Relaxed structures: CsAlH4

In CsAlH4, one Al atom in 4 was replaced by Co or Ge. All runs used one cell of 24 atoms, in which the atoms and the lattice relaxed.

CsAlH4 (Pnma), relaxed in PBE (VASP):
{"group": "Pnma", "cell": {"a": 10.017, "b": 6.129, "c": 8.004}, "sites": [["Al", "4c", 0.061, 0.25, 0.187], ["Cs", "4c", 0.1834, 0.25, 0.6602], ["H", "4c", 0.0874, 0.75, 0.897], ["H", "4c", 0.1808, 0.25, 0.0483], ["H", "8d", 0.0781, 0.0342, 0.3065]]}

Co substituting for Al in CsAlH4 (Pnma), 1 in 4, relaxed in PBE (VASP):
24
Lattice="0.0026 4.788 -0.0046 -1.2951 -0.008 7.5455 11.6244 0.0078 -1.6043" pbc="T T T"
Al 11.238 3.56 -1.015
H 9.572 3.588 -0.827
H 10.892 1.243 -0.572
Cs 3.715 3.626 -0.129
H 1.085 0.098 0.435
H 1.131 2.257 0.396
H 6.577 2.503 0.654
H 6.587 4.715 0.65
Al 6.24 1.215 1.585
H 4.661 1.207 2.008
H -0.024 3.578 2.244
Cs 9.114 3.612 2.331
H 7.309 1.214 2.824
H 3.208 3.588 2.768
Cs 1.363 1.189 3.304
H 5.806 3.584 3.674
Al 4.217 3.588 4.051
H 3.835 0.085 4.981
H 3.828 2.313 4.987
H 9.695 2.265 5.007
H 9.654 0.109 5.054
Cs 6.774 1.188 5.755
H -0.168 1.134 6.115
Co -1.103 1.178 7.347

Ge substituting for Al in CsAlH4 (Pnma), 1 in 4, relaxed in PBE (VASP):
24
Lattice="0 5.8509 0 0.0994 0 8.1185 10.2661 0 0.1241" pbc="T T T"
H 1.423 1.463 0.565
Cs 3.216 4.388 1.299
H 9.391 1.463 1.426
H 5.972 0.146 1.605
H 5.972 2.78 1.605
Ge 0.587 1.463 1.906
H 0.671 3.17 2.188
H 0.671 5.606 2.188
Al 5.634 1.463 2.522
H 4.039 1.463 2.883
Cs 8.3 4.388 2.939
H 6.602 1.463 3.838
H 3.79 4.388 4.426
Cs 2.033 1.463 5.38
H 6.339 4.388 5.411
H 9.571 3.062 5.681
H 9.571 5.714 5.681
Al 4.741 4.388 5.754
Al 9.864 4.388 6.609
H 4.405 3.064 6.663
H 4.405 5.713 6.663
Cs 7.193 1.463 6.943
H 1.187 4.388 6.879
H 8.812 4.388 7.857
